Relaxed structures: IrSn2

In IrSn2, a fraction x of the Sn atoms was replaced by Pb. Every composition used one cell of 12 atoms with 8 of these sites, and the atoms and the lattice relaxed.

IrSn2 (Fm-3m), relaxed in vdW-DF3-opt1 (Quantum ESPRESSO):
{"group": "Fm-3m", "cell": {"a": 6.369}, "sites": [["Ir", "4a", 0, 0, 0], ["Sn", "8c", 0.25, 0.25, 0.25]]}

IrSn2 (Fm-3m), relaxed in revTPSS (VASP):
{"group": "Fm-3m", "cell": {"a": 6.333}, "sites": [["Ir", "4a", 0, 0, 0], ["Sn", "8c", 0.25, 0.25, 0.25]]}

Ir4Sn7Pb (P-43m), relaxed in PBEsol (our DFT code):
{"group": "P-43m", "cell": {"a": 6.38}, "sites": [["Ir", "4e", 0.2569, 0.2569, 0.7431], ["Pb", "1a", 0, 0, 0], ["Sn", "1b", 0.5, 0.5, 0.5], ["Sn", "3c", 0, 0.5, 0.5], ["Sn", "3d", 0, 0, 0.5]]}

Ir4Sn7Pb (P-43m), relaxed in HSE06 (our DFT code):
{"group": "P-43m", "cell": {"a": 6.381}, "sites": [["Ir", "4e", 0.2569, 0.2569, 0.7431], ["Pb", "1a", 0, 0, 0], ["Sn", "1b", 0.5, 0.5, 0.5], ["Sn", "3c", 0, 0.5, 0.5], ["Sn", "3d", 0, 0, 0.5]]}

Ir4Sn3Pb5 (P-43m), relaxed in PBEsol (our DFT code):
{"group": "P-43m", "cell": {"a": 6.507}, "sites": [["Ir", "4e", 0.243, 0.243, 0.757], ["Pb", "1a", 0, 0, 0], ["Pb", "1b", 0.5, 0.5, 0.5], ["Pb", "3c", 0, 0.5, 0.5], ["Sn", "3d", 0, 0, 0.5]]}

Ir4Sn3Pb5 (P-43m), relaxed in vdW-DF3-opt1 (Quantum ESPRESSO):
{"group": "P-43m", "cell": {"a": 6.532}, "sites": [["Ir", "4e", 0.243, 0.243, 0.757], ["Pb", "1a", 0, 0, 0], ["Pb", "1b", 0.5, 0.5, 0.5], ["Pb", "3c", 0, 0.5, 0.5], ["Sn", "3d", 0, 0, 0.5]]}

Ir4Sn3Pb5 (P-43m), relaxed in optB86b-vdW (VASP):
{"group": "P-43m", "cell": {"a": 6.555}, "sites": [["Ir", "4e", 0.2426, 0.2426, 0.7574], ["Pb", "1a", 0, 0, 0], ["Pb", "1b", 0.5, 0.5, 0.5], ["Pb", "3c", 0, 0.5, 0.5], ["Sn", "3d", 0, 0, 0.5]]}

Ir4Sn3Pb5 (P-43m), relaxed in revTPSS (VASP):
{"group": "P-43m", "cell": {"a": 6.493}, "sites": [["Ir", "4e", 0.2427, 0.2427, 0.7573], ["Pb", "1a", 0, 0, 0], ["Pb", "1b", 0.5, 0.5, 0.5], ["Pb", "3c", 0, 0.5, 0.5], ["Sn", "3d", 0, 0, 0.5]]}

Ir4Sn3Pb5 (P-43m), relaxed in HSE06 (our DFT code):
{"group": "P-43m", "cell": {"a": 6.511}, "sites": [["Ir", "4e", 0.2424, 0.2424, 0.7576], ["Pb", "1a", 0, 0, 0], ["Pb", "1b", 0.5, 0.5, 0.5], ["Pb", "3c", 0, 0.5, 0.5], ["Sn", "3d", 0, 0, 0.5]]}

Ir4Sn3Pb5 (P-43m), relaxed in LDA (SIESTA):
{"group": "P-43m", "cell": {"a": 6.479}, "sites": [["Ir", "4e", 0.2434, 0.2434, 0.7566], ["Pb", "1a", 0, 0, 0], ["Pb", "1b", 0.5, 0.5, 0.5], ["Pb", "3c", 0, 0.5, 0.5], ["Sn", "3d", 0, 0, 0.5]]}

Ir2SnPb3 (Pn-3m), relaxed in PBEsol (our DFT code):
{"group": "Pn-3m", "origin": 2, "cell": {"a": 6.536}, "sites": [["Ir", "4c", 0, 0, 0.5], ["Pb", "6d", 0.25, 0.25, 0.75], ["Sn", "2a", 0.25, 0.25, 0.25]]}

Ir2SnPb3 (Pn-3m), relaxed in HSE06 (our DFT code):
{"group": "Pn-3m", "origin": 2, "cell": {"a": 6.542}, "sites": [["Ir", "4c", 0, 0, 0.5], ["Pb", "6d", 0.25, 0.25, 0.75], ["Sn", "2a", 0.25, 0.25, 0.25]]}

IrPb2 (Fm-3m), relaxed in revTPSS (VASP):
{"group": "Fm-3m", "cell": {"a": 6.577}, "sites": [["Ir", "4a", 0, 0, 0], ["Pb", "8c", 0.25, 0.25, 0.25]]}

IrPb2 (Fm-3m), relaxed in LDA (SIESTA):
{"group": "Fm-3m", "cell": {"a": 6.56}, "sites": [["Ir", "4a", 0, 0, 0], ["Pb", "8c", 0.25, 0.25, 0.25]]}
